Relaxed structures from a DFT study of In on Ge's site in Ge (Fd-3m)

They can include metastable forms and reference structures, such as a clean host or a free molecule. Learned potentials proposed many of the starting structures, and made any amorphous part.

A periodic cell (Ge53In, charge -1), relaxed in r2SCAN:
54
Lattice="8.5147 -8.5147 0 8.5147 0 8.5147 0 -8.5147 8.5147" pbc="T T T"
Ge 4.968 -3.547 2.124
Ge 7.756 -6.332 2.159
Ge 2.182 -0.759 2.158
Ge 9.248 -10.644 3.555
Ge 6.383 -7.78 3.554
Ge 3.548 -4.964 3.561
Ge 7.811 -9.217 4.942
Ge 10.639 -6.39 4.945
Ge 4.963 -6.398 4.964
Ge 2.115 -3.548 4.965
Ge 7.816 -3.545 4.965
Ge 4.969 -0.696 4.965
Ge 9.247 -13.471 6.381
Ge 6.392 -10.637 6.378
Ge 12.069 -10.648 6.388
Ge 3.56 -7.784 6.382
Ge 9.224 -7.803 6.387
Ge 6.378 -4.96 6.388
Ge 7.764 -0.753 7.749
Ge 7.804 -12.07 7.794
Ge 4.961 -9.226 7.795
Ge 10.645 -9.226 7.798
Ge 7.802 -6.382 7.798
Ge 13.49 -6.383 7.796
Ge 2.172 -6.343 7.751
Ge 4.966 -3.547 7.817
Ge 10.648 -3.541 7.796
In 9.225 -16.318 9.226
Ge 6.37 -13.464 9.243
Ge 12.066 -13.48 9.203
Ge 3.567 -10.659 9.244
Ge 9.223 -10.647 9.226
Ge 14.899 -10.644 9.202
Ge 6.383 -7.806 9.226
Ge 12.066 -7.801 9.226
Ge 9.226 -4.961 9.226
Ge 10.641 -12.077 10.633
Ge 7.806 -9.224 10.64
Ge 13.498 -9.218 10.632
Ge 4.953 -6.39 10.633
Ge 10.643 -6.383 10.641
Ge 7.809 -3.53 10.634
Ge 12.068 -16.341 12.071
Ge 9.204 -13.475 12.073
Ge 14.905 -13.484 12.053
Ge 6.386 -10.641 12.075
Ge 12.062 -10.638 12.052
Ge 9.225 -7.804 12.074
Ge 13.483 -12.062 13.465
Ge 10.648 -9.226 13.486
Ge 7.803 -6.383 13.487
Ge 14.891 -16.339 14.898
Ge 12.061 -13.485 14.894
Ge 9.206 -10.654 14.896

A periodic cell (Ge53In, charge +1), relaxed in r2SCAN:
54
Lattice="8.5147 -8.5147 0 8.5147 0 8.5147 0 -8.5147 8.5147" pbc="T T T"
Ge 4.967 -3.547 2.136
Ge 7.742 -6.318 2.227
Ge 2.198 -0.775 2.227
Ge 3.543 -4.969 3.532
Ge 9.227 -10.66 3.551
Ge 6.368 -7.798 3.551
Ge 7.807 -9.222 4.966
Ge 4.958 -6.386 4.975
Ge 10.645 -6.385 4.97
Ge 2.128 -3.557 4.976
Ge 7.804 -3.537 4.977
Ge 4.977 -0.71 4.977
Ge 9.245 -13.477 6.368
Ge 6.387 -10.642 6.374
Ge 12.069 -10.65 6.375
Ge 3.554 -7.783 6.366
Ge 9.225 -7.803 6.375
Ge 6.378 -4.959 6.375
Ge 7.818 -12.061 7.799
Ge 4.969 -9.211 7.798
Ge 10.646 -9.225 7.801
Ge 7.803 -6.382 7.801
Ge 13.482 -6.396 7.802
Ge 2.175 -6.344 7.775
Ge 4.965 -3.548 7.825
Ge 10.633 -3.547 7.801
Ge 7.758 -0.756 7.772
In 9.223 -16.322 9.222
Ge 6.385 -13.477 9.194
Ge 12.07 -13.475 9.196
Ge 3.553 -10.643 9.192
Ge 9.229 -10.641 9.216
Ge 14.892 -10.649 9.196
Ge 6.388 -7.8 9.216
Ge 12.062 -7.807 9.216
Ge 9.22 -4.966 9.216
Ge 10.648 -12.066 10.637
Ge 7.811 -9.218 10.639
Ge 13.488 -9.224 10.638
Ge 4.964 -6.383 10.638
Ge 10.637 -6.39 10.64
Ge 7.803 -3.541 10.637
Ge 14.904 -13.482 12.05
Ge 6.391 -10.638 12.046
Ge 12.063 -10.64 12.05
Ge 12.084 -16.322 12.068
Ge 9.224 -13.46 12.069
Ge 9.225 -7.804 12.061
Ge 13.483 -12.062 13.476
Ge 10.646 -9.223 13.491
Ge 7.806 -6.386 13.492
Ge 14.895 -16.338 14.88
Ge 12.066 -13.479 14.89
Ge 9.208 -10.649 14.879

A periodic cell (Ge53In, atomic moments summing to 0.7 μB), relaxed in r2SCAN:
54
Lattice="8.5147 -8.5147 0 8.5147 0 8.5147 0 -8.5147 8.5147" pbc="T T T"
Ge 4.967 -3.548 2.129
Ge 7.75 -6.327 2.196
Ge 2.188 -0.765 2.196
Ge 3.546 -4.967 3.547
Ge 9.237 -10.652 3.553
Ge 6.377 -7.791 3.552
Ge 7.809 -9.219 4.956
Ge 4.961 -6.393 4.969
Ge 10.642 -6.387 4.958
Ge 2.121 -3.552 4.97
Ge 7.81 -3.543 4.969
Ge 4.972 -0.702 4.969
Ge 9.246 -13.473 6.374
Ge 6.39 -10.639 6.377
Ge 12.07 -10.65 6.381
Ge 3.556 -7.782 6.374
Ge 9.225 -7.803 6.382
Ge 6.378 -4.96 6.381
Ge 7.811 -12.065 7.796
Ge 4.965 -9.218 7.796
Ge 10.647 -9.226 7.8
Ge 7.802 -6.381 7.8
Ge 13.486 -6.39 7.798
Ge 2.173 -6.343 7.763
Ge 4.966 -3.548 7.822
Ge 10.64 -3.543 7.798
Ge 7.761 -0.753 7.76
In 9.225 -16.32 9.221
Ge 6.379 -13.472 9.217
Ge 12.067 -13.477 9.199
Ge 3.559 -10.65 9.217
Ge 9.226 -10.645 9.222
Ge 14.897 -10.646 9.199
Ge 6.385 -7.803 9.222
Ge 12.065 -7.804 9.222
Ge 9.224 -4.963 9.222
Ge 10.645 -12.072 10.636
Ge 7.808 -9.221 10.641
Ge 13.494 -9.222 10.635
Ge 4.958 -6.386 10.636
Ge 10.641 -6.387 10.642
Ge 7.806 -3.535 10.635
Ge 12.075 -16.33 12.069
Ge 9.215 -13.469 12.07
Ge 14.905 -13.483 12.05
Ge 6.388 -10.641 12.06
Ge 12.062 -10.639 12.051
Ge 9.225 -7.804 12.069
Ge 13.483 -12.061 13.471
Ge 10.647 -9.225 13.49
Ge 7.804 -6.383 13.49
Ge 14.893 -16.339 14.887
Ge 12.063 -13.482 14.892
Ge 9.205 -10.652 14.886

A periodic cell (Ge127In, atomic moments summing to 0.7 μB), relaxed in r2SCAN:
128
Lattice="11.353 -11.353 0 11.353 0 11.353 0 -11.353 11.353" pbc="T T T"
Ge 7.798 -6.378 2.126
Ge 4.975 -3.555 2.126
Ge 10.588 -9.167 2.196
Ge 2.187 -0.766 2.196
Ge 6.387 -7.806 3.545
Ge 3.547 -4.966 3.545
Ge 12.078 -13.497 3.564
Ge 9.209 -10.627 3.564
Ge 10.646 -12.06 4.962
Ge 7.793 -9.228 4.979
Ge 13.482 -9.225 4.962
Ge 4.964 -6.389 4.964
Ge 10.646 -6.373 4.98
Ge 2.126 -3.56 4.979
Ge 7.807 -3.546 4.963
Ge 4.98 -0.707 4.98
Ge 12.068 -16.318 6.385
Ge 9.228 -13.477 6.385
Ge 14.904 -13.486 6.384
Ge 6.387 -10.638 6.386
Ge 12.063 -10.642 6.382
Ge 3.547 -7.805 6.384
Ge 9.22 -7.802 6.384
Ge 6.386 -4.967 6.382
Ge 10.645 -14.902 7.802
Ge 7.804 -12.061 7.802
Ge 13.484 -12.062 7.801
Ge 4.976 -9.228 7.794
Ge 10.643 -9.222 7.802
Ge 16.324 -9.223 7.803
Ge 2.125 -6.377 7.794
Ge 7.804 -6.385 7.81
Ge 13.484 -6.383 7.802
Ge 10.647 -3.558 7.793
Ge 4.968 -3.549 7.81
Ge 7.796 -0.707 7.794
Ge 12.085 -19.141 9.207
Ge 9.229 -16.319 9.226
Ge 14.901 -16.323 9.224
Ge 6.387 -13.477 9.226
Ge 12.066 -13.483 9.221
Ge 17.742 -13.483 9.225
Ge 3.564 -10.621 9.207
Ge 9.223 -10.64 9.222
Ge 14.904 -10.645 9.221
Ge 6.383 -7.805 9.224
Ge 12.061 -7.802 9.221
Ge 9.223 -4.964 9.224
Ge 10.649 -17.746 10.643
Ge 7.807 -14.899 10.645
Ge 13.481 -14.903 10.644
Ge 4.96 -12.057 10.643
Ge 10.646 -12.06 10.64
Ge 16.322 -12.062 10.644
Ge 2.182 -9.171 10.592
Ge 7.803 -9.225 10.645
Ge 13.482 -9.224 10.639
Ge 19.165 -9.229 10.643
Ge 10.644 -6.383 10.644
Ge 16.32 -6.387 10.645
Ge 13.478 -3.54 10.642
Ge 10.589 -0.764 10.591
Ge 4.976 -6.377 10.651
Ge 7.795 -3.558 10.652
Ge 14.915 -19.144 12.043
Ge 20.563 -13.496 12.043
In 12.062 -21.998 12.062
Ge 9.213 -19.148 12.071
Ge 6.386 -16.319 12.06
Ge 12.065 -16.326 12.063
Ge 17.738 -16.321 12.056
Ge 3.559 -13.492 12.07
Ge 9.228 -13.48 12.064
Ge 14.905 -13.486 12.063
Ge 6.381 -10.642 12.064
Ge 12.064 -10.642 12.064
Ge 17.744 -10.645 12.063
Ge 9.22 -7.801 12.063
Ge 14.899 -7.807 12.065
Ge 12.061 -4.962 12.062
Ge 13.481 -17.75 13.48
Ge 10.648 -14.902 13.48
Ge 16.325 -14.905 13.484
Ge 7.806 -12.059 13.479
Ge 13.485 -12.064 13.482
Ge 19.169 -12.061 13.479
Ge 4.957 -9.225 13.48
Ge 10.642 -9.221 13.482
Ge 16.321 -9.228 13.48
Ge 7.801 -6.382 13.485
Ge 13.478 -6.385 13.48
Ge 10.645 -3.537 13.479
Ge 14.917 -22.013 14.918
Ge 17.733 -19.16 14.898
Ge 12.046 -19.141 14.919
Ge 9.226 -16.321 14.897
Ge 14.899 -16.326 14.898
Ge 20.58 -16.314 14.897
Ge 6.386 -13.48 14.898
Ge 12.064 -13.483 14.904
Ge 17.745 -13.479 14.898
Ge 9.223 -10.642 14.904
Ge 14.903 -10.644 14.905
Ge 12.062 -7.803 14.905
Ge 16.32 -17.738 16.322
Ge 13.484 -14.904 16.322
Ge 19.161 -14.898 16.32
Ge 10.646 -12.06 16.322
Ge 16.325 -12.064 16.323
Ge 7.801 -9.223 16.323
Ge 13.478 -9.228 16.323
Ge 10.642 -6.382 16.323
Ge 17.738 -22.002 17.739
Ge 14.899 -19.162 17.738
Ge 20.58 -19.161 17.741
Ge 12.059 -16.321 17.738
Ge 17.742 -16.317 17.739
Ge 9.224 -13.482 17.736
Ge 14.899 -13.479 17.741
Ge 12.061 -10.644 17.748
Ge 19.161 -17.738 19.16
Ge 16.322 -14.898 19.16
Ge 13.481 -12.062 19.17
Ge 10.644 -9.225 19.171
Ge 20.559 -22.02 20.559
Ge 17.742 -19.16 20.579
Ge 14.9 -16.318 20.578
Ge 12.04 -13.5 20.559

A periodic cell (Ge127In, charge -1), relaxed in r2SCAN:
128
Lattice="11.353 -11.353 0 11.353 0 11.353 0 -11.353 11.353" pbc="T T T"
Ge 7.797 -6.377 2.121
Ge 4.977 -3.558 2.12
Ge 10.596 -9.175 2.179
Ge 2.179 -0.76 2.178
Ge 12.086 -13.493 3.558
Ge 9.212 -10.619 3.558
Ge 6.391 -7.8 3.552
Ge 3.553 -4.963 3.552
Ge 10.647 -12.059 4.949
Ge 13.478 -9.228 4.95
Ge 7.797 -9.231 4.976
Ge 4.964 -6.39 4.971
Ge 10.65 -6.378 4.977
Ge 2.123 -3.556 4.975
Ge 7.809 -3.545 4.971
Ge 4.975 -0.703 4.976
Ge 12.067 -16.319 6.383
Ge 9.231 -13.475 6.376
Ge 14.905 -13.486 6.381
Ge 6.388 -10.64 6.384
Ge 12.062 -10.643 6.375
Ge 3.547 -7.806 6.394
Ge 9.219 -7.801 6.382
Ge 6.385 -4.967 6.389
Ge 10.643 -14.902 7.8
Ge 7.806 -12.065 7.802
Ge 13.483 -12.063 7.796
Ge 4.977 -9.236 7.796
Ge 10.644 -9.224 7.797
Ge 16.323 -9.221 7.801
Ge 2.118 -6.378 7.796
Ge 7.807 -6.388 7.811
Ge 13.486 -6.385 7.801
Ge 10.655 -3.559 7.796
Ge 4.965 -3.548 7.811
Ge 7.796 -0.699 7.797
Ge 12.085 -19.149 9.214
Ge 9.233 -16.326 9.227
Ge 14.901 -16.327 9.222
Ge 6.38 -13.474 9.227
Ge 12.065 -13.483 9.219
Ge 17.745 -13.483 9.222
Ge 3.558 -10.62 9.212
Ge 9.224 -10.641 9.22
Ge 14.902 -10.645 9.219
Ge 6.379 -7.805 9.222
Ge 12.061 -7.803 9.219
Ge 9.223 -4.96 9.223
Ge 10.647 -17.757 10.647
Ge 7.804 -14.904 10.637
Ge 13.48 -14.909 10.641
Ge 4.95 -12.06 10.646
Ge 10.644 -12.065 10.641
Ge 16.328 -12.061 10.641
Ge 2.178 -9.177 10.597
Ge 7.798 -9.228 10.642
Ge 13.486 -9.221 10.641
Ge 19.177 -9.228 10.647
Ge 10.646 -6.38 10.642
Ge 16.325 -6.383 10.638
Ge 13.479 -3.531 10.646
Ge 10.596 -0.76 10.596
Ge 4.978 -6.376 10.653
Ge 7.796 -3.558 10.652
Ge 14.913 -19.146 12.038
Ge 20.565 -13.494 12.039
In 12.062 -21.997 12.062
Ge 9.214 -19.147 12.086
Ge 6.388 -16.319 12.065
Ge 12.06 -16.328 12.061
Ge 17.738 -16.319 12.06
Ge 3.559 -13.493 12.086
Ge 9.221 -13.485 12.062
Ge 14.902 -13.483 12.054
Ge 6.378 -10.647 12.062
Ge 12.064 -10.643 12.062
Ge 17.747 -10.64 12.061
Ge 9.223 -7.804 12.055
Ge 14.906 -7.8 12.063
Ge 12.065 -4.958 12.061
Ge 13.477 -17.756 13.476
Ge 10.641 -14.908 13.482
Ge 16.321 -14.9 13.481
Ge 7.799 -12.067 13.483
Ge 13.486 -12.066 13.484
Ge 19.175 -12.057 13.476
Ge 4.952 -9.23 13.476
Ge 10.641 -9.223 13.483
Ge 16.328 -9.221 13.482
Ge 7.805 -6.387 13.48
Ge 13.485 -6.38 13.483
Ge 10.649 -3.533 13.477
Ge 14.912 -22.019 14.911
Ge 17.732 -19.165 14.89
Ge 12.039 -19.144 14.912
Ge 9.219 -16.324 14.905
Ge 14.894 -16.326 14.889
Ge 20.583 -16.314 14.889
Ge 6.381 -13.487 14.905
Ge 12.06 -13.485 14.901
Ge 17.746 -13.474 14.89
Ge 9.221 -10.647 14.902
Ge 14.904 -10.64 14.901
Ge 12.065 -7.802 14.901
Ge 16.319 -17.741 16.314
Ge 13.485 -14.905 16.32
Ge 19.161 -14.899 16.314
Ge 10.644 -12.064 16.325
Ge 16.324 -12.065 16.32
Ge 7.802 -9.223 16.32
Ge 13.481 -9.225 16.325
Ge 10.641 -6.383 16.32
Ge 17.738 -22 17.737
Ge 14.895 -19.164 17.728
Ge 20.585 -19.166 17.741
Ge 12.059 -16.321 17.737
Ge 17.74 -16.32 17.733
Ge 9.224 -13.482 17.748
Ge 14.894 -13.474 17.742
Ge 12.062 -10.644 17.745
Ge 19.162 -17.741 19.155
Ge 16.32 -14.899 19.156
Ge 13.479 -12.059 19.173
Ge 10.648 -9.229 19.174
Ge 20.568 -22.019 20.566
Ge 17.748 -19.164 20.58
Ge 14.895 -16.312 20.58
Ge 12.039 -13.492 20.564

A periodic cell (Ge53In, net moment 1 μB), relaxed in HSE06:
54
Lattice="8.5147 -8.5147 0 8.5147 0 8.5147 0 -8.5147 8.5147" pbc="T T T"
Ge 4.967 -3.548 2.129
Ge 7.75 -6.327 2.196
Ge 2.188 -0.765 2.196
Ge 3.546 -4.967 3.547
Ge 9.237 -10.652 3.553
Ge 6.377 -7.791 3.552
Ge 7.809 -9.219 4.956
Ge 4.961 -6.393 4.969
Ge 10.642 -6.387 4.958
Ge 2.121 -3.552 4.97
Ge 7.81 -3.543 4.969
Ge 4.972 -0.702 4.969
Ge 9.246 -13.473 6.374
Ge 6.39 -10.639 6.377
Ge 12.07 -10.65 6.381
Ge 3.556 -7.782 6.374
Ge 9.225 -7.803 6.382
Ge 6.378 -4.96 6.381
Ge 7.811 -12.065 7.796
Ge 4.965 -9.218 7.796
Ge 10.647 -9.226 7.8
Ge 7.802 -6.381 7.8
Ge 13.486 -6.39 7.798
Ge 2.173 -6.343 7.763
Ge 4.966 -3.548 7.822
Ge 10.64 -3.543 7.798
Ge 7.761 -0.753 7.76
In 9.225 -16.32 9.221
Ge 6.379 -13.472 9.217
Ge 12.067 -13.477 9.199
Ge 3.559 -10.65 9.217
Ge 9.226 -10.645 9.222
Ge 14.897 -10.646 9.199
Ge 6.385 -7.803 9.222
Ge 12.065 -7.804 9.222
Ge 9.224 -4.963 9.222
Ge 10.645 -12.072 10.636
Ge 7.808 -9.221 10.641
Ge 13.494 -9.222 10.635
Ge 4.958 -6.386 10.636
Ge 10.641 -6.387 10.642
Ge 7.806 -3.535 10.635
Ge 12.075 -16.33 12.069
Ge 9.215 -13.469 12.07
Ge 14.905 -13.483 12.05
Ge 6.388 -10.641 12.06
Ge 12.062 -10.639 12.051
Ge 9.225 -7.804 12.069
Ge 13.483 -12.061 13.471
Ge 10.647 -9.225 13.49
Ge 7.804 -6.383 13.49
Ge 14.893 -16.339 14.887
Ge 12.063 -13.482 14.892
Ge 9.205 -10.652 14.886

A periodic cell (Ge53In, charge -1), relaxed in HSE06:
54
Lattice="8.5147 -8.5147 0 8.5147 0 8.5147 0 -8.5147 8.5147" pbc="T T T"
Ge 4.968 -3.547 2.124
Ge 7.756 -6.332 2.159
Ge 2.182 -0.759 2.158
Ge 9.248 -10.644 3.555
Ge 6.383 -7.78 3.554
Ge 3.548 -4.964 3.561
Ge 7.811 -9.217 4.942
Ge 10.639 -6.39 4.945
Ge 4.963 -6.398 4.964
Ge 2.115 -3.548 4.965
Ge 7.816 -3.545 4.965
Ge 4.969 -0.696 4.965
Ge 9.247 -13.471 6.381
Ge 6.392 -10.637 6.378
Ge 12.069 -10.648 6.388
Ge 3.56 -7.784 6.382
Ge 9.224 -7.803 6.387
Ge 6.378 -4.96 6.388
Ge 7.764 -0.753 7.749
Ge 7.804 -12.07 7.794
Ge 4.961 -9.226 7.795
Ge 10.645 -9.226 7.798
Ge 7.802 -6.382 7.798
Ge 13.49 -6.383 7.796
Ge 2.172 -6.343 7.751
Ge 4.966 -3.547 7.817
Ge 10.648 -3.541 7.796
In 9.225 -16.318 9.226
Ge 6.37 -13.464 9.243
Ge 12.066 -13.48 9.203
Ge 3.567 -10.659 9.244
Ge 9.223 -10.647 9.226
Ge 14.899 -10.644 9.202
Ge 6.383 -7.806 9.226
Ge 12.066 -7.801 9.226
Ge 9.226 -4.961 9.226
Ge 10.641 -12.077 10.633
Ge 7.806 -9.224 10.64
Ge 13.498 -9.218 10.632
Ge 4.953 -6.39 10.633
Ge 10.643 -6.383 10.641
Ge 7.809 -3.53 10.634
Ge 12.068 -16.341 12.071
Ge 9.204 -13.475 12.073
Ge 14.905 -13.484 12.053
Ge 6.386 -10.641 12.075
Ge 12.062 -10.638 12.052
Ge 9.225 -7.804 12.074
Ge 13.483 -12.062 13.465
Ge 10.648 -9.226 13.486
Ge 7.803 -6.383 13.487
Ge 14.891 -16.339 14.898
Ge 12.061 -13.485 14.894
Ge 9.206 -10.654 14.896

A periodic cell (Ge53In, net moment 1 μB), relaxed in DD-RSH-CAM:
54
Lattice="8.5147 -8.5147 0 8.5147 0 8.5147 0 -8.5147 8.5147" pbc="T T T"
Ge 4.967 -3.547 2.129
Ge 7.745 -6.323 2.207
Ge 2.192 -0.77 2.207
Ge 3.545 -4.969 3.544
Ge 9.232 -10.657 3.557
Ge 6.372 -7.796 3.556
Ge 7.808 -9.221 4.959
Ge 4.962 -6.39 4.968
Ge 10.644 -6.385 4.962
Ge 2.125 -3.553 4.969
Ge 7.808 -3.542 4.969
Ge 4.972 -0.706 4.968
Ge 9.243 -13.472 6.372
Ge 6.388 -10.641 6.379
Ge 12.067 -10.648 6.383
Ge 3.557 -7.786 6.372
Ge 9.225 -7.803 6.383
Ge 6.38 -4.962 6.383
Ge 7.813 -12.062 7.797
Ge 4.967 -9.216 7.796
Ge 10.646 -9.225 7.799
Ge 7.804 -6.383 7.799
Ge 13.484 -6.392 7.797
Ge 2.181 -6.335 7.756
Ge 4.966 -3.548 7.816
Ge 10.637 -3.545 7.797
Ge 7.754 -0.759 7.755
In 9.225 -16.32 9.219
Ge 6.379 -13.473 9.213
Ge 12.071 -13.473 9.202
Ge 3.557 -10.65 9.213
Ge 9.227 -10.643 9.223
Ge 14.893 -10.65 9.201
Ge 6.386 -7.802 9.223
Ge 12.064 -7.806 9.222
Ge 9.223 -4.965 9.222
Ge 10.647 -12.068 10.635
Ge 7.809 -9.22 10.637
Ge 13.49 -9.224 10.633
Ge 4.962 -6.383 10.635
Ge 10.64 -6.388 10.637
Ge 7.804 -3.539 10.634
Ge 12.08 -16.325 12.073
Ge 9.219 -13.465 12.073
Ge 14.905 -13.482 12.055
Ge 6.39 -10.64 12.057
Ge 12.062 -10.639 12.055
Ge 9.225 -7.804 12.066
Ge 13.483 -12.061 13.471
Ge 10.645 -9.224 13.485
Ge 7.806 -6.385 13.485
Ge 14.892 -16.337 14.885
Ge 12.065 -13.479 14.895
Ge 9.208 -10.652 14.885

A periodic cell (Ge53In, charge -1), relaxed in DD-RSH-CAM:
54
Lattice="8.5147 -8.5147 0 8.5147 0 8.5147 0 -8.5147 8.5147" pbc="T T T"
Ge 4.968 -3.547 2.124
Ge 7.756 -6.332 2.159
Ge 2.182 -0.759 2.158
Ge 9.248 -10.644 3.555
Ge 6.383 -7.78 3.554
Ge 3.548 -4.964 3.561
Ge 7.811 -9.217 4.942
Ge 10.639 -6.39 4.945
Ge 4.963 -6.398 4.964
Ge 2.115 -3.548 4.965
Ge 7.816 -3.545 4.965
Ge 4.969 -0.696 4.965
Ge 9.247 -13.471 6.381
Ge 6.392 -10.637 6.378
Ge 12.069 -10.648 6.388
Ge 3.56 -7.784 6.382
Ge 9.224 -7.803 6.387
Ge 6.378 -4.96 6.388
Ge 7.764 -0.753 7.749
Ge 7.804 -12.07 7.794
Ge 4.961 -9.226 7.795
Ge 10.645 -9.226 7.798
Ge 7.802 -6.382 7.798
Ge 13.49 -6.383 7.796
Ge 2.172 -6.343 7.751
Ge 4.966 -3.547 7.817
Ge 10.648 -3.541 7.796
In 9.225 -16.318 9.226
Ge 6.37 -13.464 9.243
Ge 12.066 -13.48 9.203
Ge 3.567 -10.659 9.244
Ge 9.223 -10.647 9.226
Ge 14.899 -10.644 9.202
Ge 6.383 -7.806 9.226
Ge 12.066 -7.801 9.226
Ge 9.226 -4.961 9.226
Ge 10.641 -12.077 10.633
Ge 7.806 -9.224 10.64
Ge 13.498 -9.218 10.632
Ge 4.953 -6.39 10.633
Ge 10.643 -6.383 10.641
Ge 7.809 -3.53 10.634
Ge 12.068 -16.341 12.071
Ge 9.204 -13.475 12.073
Ge 14.905 -13.484 12.053
Ge 6.386 -10.641 12.075
Ge 12.062 -10.638 12.052
Ge 9.225 -7.804 12.074
Ge 13.483 -12.062 13.465
Ge 10.648 -9.226 13.486
Ge 7.803 -6.383 13.487
Ge 14.891 -16.339 14.898
Ge 12.061 -13.485 14.894
Ge 9.206 -10.654 14.896
